Crystal record: Sn2SiC3 (Imm2)

This crystal was modelled from SiC (F-43m) by replacing 66.7% of the Si by Sn in an ordered pattern.

VASP relaxed the cell in r2SCAN, with PBE PAW potentials (C, Si, Sn_d), a 520 eV cutoff, Gaussian smearing of 0.02 eV. That geometry also served for the hybrid HSE06 (VASP).

Computing times, on virtual CPUs of a shared AMD EPYC server
Method | k-points | One run
r2SCAN (VASP) | 8×8×8 | not given
GLLB-SC (GPAW) | 8×8×8 | 4.8 min on 2 CPUs
PBE0-1/3 (VASP) | 5×5×5 | not given
HSE06 (VASP) | 5×5×5 | not given
RPA@r2SCAN (VASP) | n/a | not given
One run is the wall time to compute the 6-atom cell from scratch, at fixed geometry with those k-points, plus any analysis of its bands, orbitals and charges, which differs between methods. Semilocal runs correct the energies, forces and stresses of PBE0-1/3 (VASP) and HSE06 (VASP) for a coarse k-mesh, and a single run's time leaves them out. The RPA's time for a cell covers about twenty starts of its program, on the primitive cell and several k-meshes, which count as one run.

The formation energy's elemental references include diamond-cubic C. For the thermal conductivity, force constants were fitted to randomly displaced supercells, with k-meshes of their own, for the phonons' Boltzmann equation with three-phonon, four-phonon and isotope scattering. The crystal is perfect, ordered and at its 0 K volume, and conduction and scattering by electrons are left out. With r2SCAN or PBEsol, half of about 90 measured crystals came within a fifth and nine in ten within a factor of 2, not counting the softest and most anharmonic, for which no value is given. Where no program gave Born charges under r2SCAN, PBEsol's were used, which in eleven tests changed a value by up to 4%. A random alloy can conduct several times less than an ordered one, and tens of times less if its masses differ widely. A learned potential lacks long-range dipole forces, and is typically 10 to 25% from DFT. The HSE06 k-mesh is coarse, which can put its gap about 0.05 eV off.

The crystal is orthorhombic (Imm2). Its primitive cell in POSCAR format:
Sn2SiC3
1.0
-2.3961 0 -2.3961
0 -4.8307 0
-4.8085 2.4154 2.4124
C Sn Si
3 2 1
Direct
0.515 0.2604 0.9699
0.8183 0.9572 0.3634
0.1667 0.5368 0.6667
0.0034 0.9971 0.9932
0.3299 0.6706 0.3402
0.6667 0.3279 0.6667

At 0 K, r2SCAN finds no imaginary vibration at the zone centre. In r2SCAN it is unstable against its elements. The RPA's numerical error is about 5 meV per atom in a crystal with a clear gap and 15 in one without, or at times three times that, so it doesn't resolve smaller differences. In RPA@r2SCAN (VASP), at the r2SCAN geometry, this crystal's formation energy from the elements is 0.352 eV/atom, and its energy of mixing from SiC and SnC in the F-43m structure is 55.0 meV/atom.

Method | Band gap (eV) | Formation energy (eV/atom) | Volume per atom (Å³) | Mean lattice thermal conductivity at 300 K (W/(m K))
r2SCAN | 1.46 | 0.406 | 13.93 | 97
HSE06 | 1.92 | n/a | n/a | n/a

In r2SCAN the gap is indirect; the valence edge is mainly C p; the conduction edge is mainly Sn p, Sn d and C s. PBE0-1/3 typically makes a semiconductor's gap 1.1 eV too wide. The hybrid PBE0-1/3 in the program VASP disagrees on the band gap, giving 3.13 eV. Local-orbital LDA in the program SIESTA disagrees on the formation energy, giving 0.529 eV/atom.